Relaxed structures: Cs2TlInTe2

In Cs2TlInTe2, a fraction x of the Cs atoms was replaced by Rb. Every composition used one cell of 12 atoms with 4 of these sites, and the atoms and the lattice relaxed.

Cs2TlInTe2 (Pm), relaxed in r2SCAN (our DFT code):
{"group": "Pm", "cell": {"a": 6.6, "b": 4.91, "c": 16.965, "beta": 90.07}, "sites": [["Cs", "1a", 0.0015, 0, 0.5042], ["Cs", "1a", 0.9881, 0, 0.9955], ["Cs", "1b", 0.9909, 0.5, 0.7516], ["Cs", "1b", 0.9986, 0.5, 0.2484], ["In", "1a", "7/12", 0, 0.6693], ["In", "1b", 0.5776, 0.5, 0.9164], ["Te", "1a", 0.3686, 0, 0.3332], ["Te", "1a", 0.3739, 0, 0.8334], ["Te", "1b", 0.3644, 0.5, 0.0783], ["Te", "1b", 0.3771, 0.5, 0.5885], ["Tl", "1a", 0.5829, 0, 0.1638], ["Tl", "1b", 0.5883, 0.5, 0.4173]]}

Cs2TlInTe2 (Pm), relaxed in PBEsol (our DFT code):
{"group": "Pm", "cell": {"a": 6.493, "b": 4.82, "c": 16.629, "beta": 90.15}, "sites": [["Cs", "1a", 0.0008, 0, 0.5037], ["Cs", "1a", 0.9892, 0, 0.9961], ["Cs", "1b", 0.9912, 0.5, 0.7513], ["Cs", "1b", 0.9988, 0.5, 0.2485], ["In", "1a", 0.5851, 0, 0.6688], ["In", "1b", 0.5801, 0.5, 0.9164], ["Te", "1a", 0.3666, 0, 0.3333], ["Te", "1a", 0.3718, 0, 0.8334], ["Te", "1b", 0.3633, 0.5, 0.0791], ["Te", "1b", 0.3745, 0.5, 0.5877], ["Tl", "1a", 0.5845, 0, 0.1645], ["Tl", "1b", 0.5892, 0.5, 0.4172]]}

Cs2TlInTe2 (Pm), relaxed in r2SCAN+SOC (our DFT code):
{"group": "Pm", "cell": {"a": 6.609, "b": 4.894, "c": 16.907, "beta": 90.09}, "sites": [["Cs", "1a", 0.9886, 0, 0.9967], ["Cs", "1a", 0.9988, 0, 0.5031], ["Cs", "1b", 0.9908, 0.5, 0.7513], ["Cs", "1b", 0.9968, 0.5, 0.2486], ["In", "1a", 0.5827, 0, 0.6688], ["In", "1b", 0.5786, 0.5, 0.9163], ["Te", "1a", 0.3703, 0, 0.3331], ["Te", "1a", 0.3735, 0, 0.8335], ["Te", "1b", 0.3671, 0.5, 0.0792], ["Te", "1b", 0.376, 0.5, 0.5876], ["Tl", "1a", 0.5841, 0, 0.1644], ["Tl", "1b", 0.588, 0.5, 0.4173]]}

Cs2TlInTe2 (Pm), relaxed in HSE06 (VASP):
{"group": "Pm", "cell": {"a": 6.733, "b": 4.9, "c": 16.969, "beta": 90.08}, "sites": [["Cs", "1a", 0.0112, 0, 0.4943], ["Cs", "1a", 0.995, 0, 0.0054], ["Cs", "1b", 0.0075, 0.5, 0.7518], ["Cs", "1b", 0.9988, 0.5, 0.2481], ["In", "1a", 0.5813, 0, 0.3303], ["In", "1b", 0.5742, 0.5, 0.0837], ["Te", "1a", 0.3631, 0, 0.6668], ["Te", "1a", 0.3719, 0, 0.1666], ["Te", "1b", 0.3596, 0.5, 0.9223], ["Te", "1b", 0.3758, 0.5, 0.411], ["Tl", "1a", 0.5751, 0, 0.8365], ["Tl", "1b", 0.5816, 0.5, 0.5831]]}

Cs2TlInTe2 (Pm), relaxed in LDA (CP2K):
{"group": "Pm", "cell": {"a": 6.286, "b": 4.799, "c": 16.543, "beta": 90.19}, "sites": [["Cs", "1a", 0.9828, 0, 0.997], ["Cs", "1a", 0.9928, 0, 0.5027], ["Cs", "1b", 0.9848, 0.5, 0.751], ["Cs", "1b", 0.9908, 0.5, 0.2488], ["In", "1a", 0.5886, 0, 0.6685], ["In", "1b", 0.5843, 0.5, 0.9162], ["Te", "1a", 0.3699, 0, 0.3333], ["Te", "1a", 0.3735, 0, 0.8334], ["Te", "1b", 0.3667, 0.5, 0.0795], ["Te", "1b", 0.3758, 0.5, 0.5874], ["Tl", "1a", 0.5905, 0, 0.1648], ["Tl", "1b", 0.5946, 0.5, 0.4174]]}

Cs3RbTl2In2Te4 (Pm), relaxed in PBEsol (our DFT code):
{"group": "Pm", "cell": {"a": 6.457, "b": 4.783, "c": 16.534, "beta": 90.21}, "sites": [["Cs", "1a", 0.0044, 0, 0.5018], ["Cs", "1b", 0.9845, 0.5, 0.2493], ["Cs", "1b", 0.9967, 0.5, 0.7568], ["In", "1a", 0.5923, 0, 0.6691], ["In", "1b", 0.5879, 0.5, 0.926], ["Rb", "1a", 0.9989, 0, 0.9905], ["Te", "1a", 0.3732, 0, 0.3291], ["Te", "1a", 0.3887, 0, 0.837], ["Te", "1b", 0.3313, 0.5, 0.0779], ["Te", "1b", 0.3734, 0.5, 0.5895], ["Tl", "1a", 0.5748, 0, 0.1551], ["Tl", "1b", 0.5892, 0.5, 0.4179]]}

Cs3RbTl2In2Te4 (Pm), relaxed in HSE06 (VASP):
{"group": "Pm", "cell": {"a": 6.68, "b": 4.863, "c": 16.887, "beta": 90.02}, "sites": [["Cs", "1a", 0.0128, 0, 0.5046], ["Cs", "1b", 0.0043, 0.5, 0.7565], ["Cs", "1b", 0.9941, 0.5, 0.2485], ["In", "1a", 0.5882, 0, 0.6706], ["In", "1b", 0.5819, 0.5, 0.925], ["Rb", "1a", 0.0044, 0, 0.9891], ["Te", "1a", 0.3678, 0, 0.3299], ["Te", "1a", 0.3866, 0, 0.8372], ["Te", "1b", 0.3302, 0.5, 0.0759], ["Te", "1b", 0.3769, 0.5, 0.5905], ["Tl", "1a", 0.5653, 0, 0.1552], ["Tl", "1b", 0.5828, 0.5, 0.4169]]}

Cs3RbTl2In2Te4 (Pm), relaxed in LDA (CP2K):
{"group": "Pm", "cell": {"a": 6.254, "b": 4.756, "c": 16.419, "beta": 90.23}, "sites": [["Cs", "1a", 0.9975, 0, 0.5006], ["Cs", "1b", 0.9733, 0.5, 0.2492], ["Cs", "1b", 0.9905, 0.5, 0.7578], ["In", "1a", 0.5969, 0, 0.6691], ["In", "1b", 0.5941, 0.5, 0.9269], ["Rb", "1a", 0.9951, 0, 0.9909], ["Te", "1a", 0.3773, 0, 0.3279], ["Te", "1a", 0.393, 0, 0.8377], ["Te", "1b", 0.3303, 0.5, 0.078], ["Te", "1b", 0.3737, 0.5, 0.5899], ["Tl", "1a", 0.5807, 0, 0.1536], ["Tl", "1b", 0.5928, 0.5, 0.4184]]}

CsRbTlInTe2 (Pm), relaxed in PBEsol (our DFT code):
{"group": "Pm", "cell": {"a": 6.404, "b": 4.775, "c": 16.355, "beta": 90.66}, "sites": [["Cs", "1a", 0.9799, 0, 0.0022], ["Cs", "1a", 0.9911, 0, 0.5093], ["In", "1a", 0.5937, 0, 0.6793], ["In", "1b", 0.5794, 0.5, 0.9067], ["Rb", "1b", 0.004, 0.5, 0.7452], ["Rb", "1b", 0.0113, 0.5, 0.2402], ["Te", "1a", 0.332, 0, 0.3334], ["Te", "1a", 0.3406, 0, 0.8343], ["Te", "1b", 0.3895, 0.5, 0.0782], ["Te", "1b", 0.3961, 0.5, 0.5878], ["Tl", "1a", 0.5938, 0, 0.1749], ["Tl", "1b", 0.5839, 0.5, 0.4085]]}

CsRbTlInTe2 (Pm), relaxed in GAM (VASP):
{"group": "Pm", "cell": {"a": 6.468, "b": 5.153, "c": 17.79, "beta": 90.38}, "sites": [["Cs", "1a", 0.9899, 0, 0.0007], ["Cs", "1a", 0.9996, 0, 0.5079], ["In", "1a", 0.5891, 0, 0.6765], ["In", "1b", 0.5722, 0.5, 0.9097], ["Rb", "1b", 0.0137, 0.5, 0.7467], ["Rb", "1b", 0.0231, 0.5, 0.2421], ["Te", "1a", 0.3312, 0, 0.332], ["Te", "1a", 0.3427, 0, 0.8325], ["Te", "1b", 0.3822, 0.5, 0.0796], ["Te", "1b", 0.3887, 0.5, 0.589], ["Tl", "1a", 0.5885, 0, 0.1723], ["Tl", "1b", 0.5743, 0.5, 0.4109]]}

CsRbTlInTe2 (Pm), relaxed in r2SCAN+SOC (our DFT code):
{"group": "Pm", "cell": {"a": 6.48, "b": 4.847, "c": 16.636, "beta": 90.63}, "sites": [["Cs", "1a", 0.9779, 0, 0.0038], ["Cs", "1a", 0.9854, 0, 0.5094], ["In", "1a", 0.5926, 0, 0.6808], ["In", "1b", 0.5785, 0.5, 0.9056], ["Rb", "1b", 0.0062, 0.5, 0.744], ["Rb", "1b", 0.0101, 0.5, 0.2388], ["Te", "1a", 0.3293, 0, 0.3331], ["Te", "1a", 0.3393, 0, 0.8345], ["Te", "1b", 0.3985, 0.5, 0.0789], ["Te", "1b", 0.4017, 0.5, 0.5876], ["Tl", "1a", 0.5946, 0, 0.1771], ["Tl", "1b", 0.5811, 0.5, 0.4066]]}

CsRbTlInTe2 (Pm), relaxed in HSE06 (VASP):
{"group": "Pm", "cell": {"a": 6.621, "b": 4.847, "c": 16.742, "beta": 90.25}, "sites": [["Cs", "1a", 0.0024, 0, 0.5102], ["Cs", "1a", 0.9868, 0, 0.9997], ["In", "1a", 0.59, 0, 0.6783], ["In", "1b", 0.573, 0.5, 0.9081], ["Rb", "1b", 0.009, 0.5, 0.7471], ["Rb", "1b", 0.0198, 0.5, 0.2411], ["Te", "1a", 0.3333, 0, 0.3325], ["Te", "1a", 0.3451, 0, 0.8332], ["Te", "1b", 0.3817, 0.5, 0.0777], ["Te", "1b", 0.3924, 0.5, 0.59], ["Tl", "1a", 0.5858, 0, 0.1721], ["Tl", "1b", 0.576, 0.5, 0.41]]}

CsRbTlInTe2 (Pm), relaxed in LDA (CP2K):
{"group": "Pm", "cell": {"a": 6.211, "b": 4.75, "c": 16.171, "beta": 91.01}, "sites": [["Cs", "1a", 0.9719, 0, 0.0037], ["Cs", "1a", 0.9804, 0, 0.5092], ["In", "1a", 0.5985, 0, 0.6808], ["In", "1b", 0.5838, 0.5, 0.9054], ["Rb", "1b", 0.0018, 0.5, 0.7434], ["Rb", "1b", 0.0061, 0.5, 0.2392], ["Te", "1a", 0.3287, 0, 0.3337], ["Te", "1a", 0.3369, 0, 0.8345], ["Te", "1b", 0.396, 0.5, 0.0786], ["Te", "1b", 0.4015, 0.5, 0.5872], ["Tl", "1a", 0.6003, 0, 0.1771], ["Tl", "1b", 0.5894, 0.5, 0.407]]}

CsRb3Tl2In2Te4 (Pm), relaxed in PBEsol (our DFT code):
{"group": "Pm", "cell": {"a": 6.403, "b": 4.734, "c": 16.294, "beta": 90.36}, "sites": [["Cs", "1b", 0.9874, 0.5, 0.7557], ["In", "1a", 0.5841, 0, 0.6601], ["In", "1b", 0.5936, 0.5, 0.9272], ["Rb", "1a", 0.0013, 0, 0.4992], ["Rb", "1a", 0.0079, 0, 0.9934], ["Rb", "1b", 0.9988, 0.5, 0.2501], ["Te", "1a", 0.356, 0, 0.3321], ["Te", "1a", 0.3954, 0, 0.834], ["Te", "1b", 0.3431, 0.5, 0.083], ["Te", "1b", 0.3508, 0.5, 0.5845], ["Tl", "1a", 0.5878, 0, 0.1636], ["Tl", "1b", 0.589, 0.5, 0.4171]]}

CsRb3Tl2In2Te4 (Pm), relaxed in LDA (CP2K):
{"group": "Pm", "cell": {"a": 6.209, "b": 4.692, "c": 16.116, "beta": 90.47}, "sites": [["Cs", "1b", 0.9798, 0.5, 0.7559], ["In", "1a", 0.5866, 0, 0.6589], ["In", "1b", 0.5997, 0.5, 0.9287], ["Rb", "1a", 0.0053, 0, 0.9945], ["Rb", "1a", 0.9933, 0, 0.4971], ["Rb", "1b", 0.9898, 0.5, 0.2507], ["Te", "1a", 0.3584, 0, 0.3314], ["Te", "1a", 0.3987, 0, 0.8345], ["Te", "1b", 0.3439, 0.5, 0.0846], ["Te", "1b", 0.3474, 0.5, 0.5832], ["Tl", "1a", 0.5972, 0, 0.1635], ["Tl", "1b", 0.5951, 0.5, 0.4171]]}

Rb2TlInTe2 (Pm), relaxed in PBEsol (our DFT code):
{"group": "Pm", "cell": {"a": 6.386, "b": 4.697, "c": 16.203, "beta": 90.13}, "sites": [["In", "1a", 0.5913, 0, 0.6687], ["In", "1b", 0.585, 0.5, 0.9166], ["Rb", "1a", 0.0064, 0, 0.5045], ["Rb", "1a", 0.9939, 0, 0.9955], ["Rb", "1b", 0.0036, 0.5, 0.2484], ["Rb", "1b", 0.997, 0.5, 0.7514], ["Te", "1a", 0.3546, 0, 0.3336], ["Te", "1a", 0.3622, 0, 0.8331], ["Te", "1b", 0.3518, 0.5, 0.0791], ["Te", "1b", 0.3652, 0.5, 0.5877], ["Tl", "1a", 0.5892, 0, 0.1647], ["Tl", "1b", 0.595, 0.5, 0.4169]]}

Rb2TlInTe2 (Pm), relaxed in GAM (VASP):
{"group": "Pm", "cell": {"a": 6.38, "b": 5.075, "c": 17.55, "beta": 90.04}, "sites": [["In", "1a", 0.588, 0, 0.3311], ["In", "1b", 0.581, 0.5, 0.0829], ["Rb", "1a", 0.0027, 0, 0.0047], ["Rb", "1a", 0.017, 0, 0.495], ["Rb", "1b", 0.0073, 0.5, 0.2486], ["Rb", "1b", 0.0122, 0.5, 0.7516], ["Te", "1a", 0.3473, 0, 0.6666], ["Te", "1a", 0.3599, 0, 0.1668], ["Te", "1b", 0.346, 0.5, 0.9212], ["Te", "1b", 0.363, 0.5, 0.4123], ["Tl", "1a", 0.5822, 0, 0.8354], ["Tl", "1b", 0.5886, 0.5, 0.5838]]}

Rb2TlInTe2 (Pm), relaxed in r2SCAN+SOC (our DFT code):
{"group": "Pm", "cell": {"a": 6.447, "b": 4.76, "c": 16.453, "beta": 90.06}, "sites": [["In", "1a", 0.5891, 0, 0.6685], ["In", "1b", 0.5845, 0.5, 0.9165], ["Rb", "1a", 0.0038, 0, 0.5036], ["Rb", "1a", 0.9937, 0, 0.9963], ["Rb", "1b", 0.0015, 0.5, 0.2486], ["Rb", "1b", 0.9961, 0.5, 0.7513], ["Te", "1a", 0.3577, 0, 0.3334], ["Te", "1a", 0.3625, 0, 0.8332], ["Te", "1b", 0.3551, 0.5, 0.0795], ["Te", "1b", 0.3648, 0.5, 0.5872], ["Tl", "1a", 0.591, 0, 0.1647], ["Tl", "1b", 0.5954, 0.5, 0.417]]}

Rb2TlInTe2 (Pm), relaxed in HSE06 (VASP):
{"group": "Pm", "cell": {"a": 6.577, "b": 4.775, "c": 16.524, "beta": 90.08}, "sites": [["In", "1a", 0.5881, 0, 0.3306], ["In", "1b", 0.5794, 0.5, 0.0835], ["Rb", "1a", 0.0165, 0, 0.4933], ["Rb", "1a", 0.9991, 0, 0.0063], ["Rb", "1b", 0.0036, 0.5, 0.2481], ["Rb", "1b", 0.0119, 0.5, 0.752], ["Te", "1a", 0.3505, 0, 0.6663], ["Te", "1a", 0.3631, 0, 0.167], ["Te", "1b", 0.348, 0.5, 0.9224], ["Te", "1b", 0.367, 0.5, 0.4109], ["Tl", "1a", 0.5802, 0, 0.8362], ["Tl", "1b", 0.5879, 0.5, 0.5835]]}

Rb2TlInTe2 (Pm), relaxed in LDA (CP2K):
{"group": "Pm", "cell": {"a": 6.181, "b": 4.651, "c": 16.031, "beta": 90.15}, "sites": [["In", "1a", 0.5957, 0, 0.6683], ["In", "1b", 0.5907, 0.5, 0.9165], ["Rb", "1a", 0.9886, 0, 0.9967], ["Rb", "1a", 0.9982, 0, 0.5032], ["Rb", "1b", 0.9907, 0.5, 0.7511], ["Rb", "1b", 0.9959, 0.5, 0.2488], ["Te", "1a", 0.3565, 0, 0.3335], ["Te", "1a", 0.3613, 0, 0.8331], ["Te", "1b", 0.3536, 0.5, 0.0797], ["Te", "1b", 0.3637, 0.5, 0.5871], ["Tl", "1a", 0.5978, 0, 0.165], ["Tl", "1b", 0.6024, 0.5, 0.4171]]}
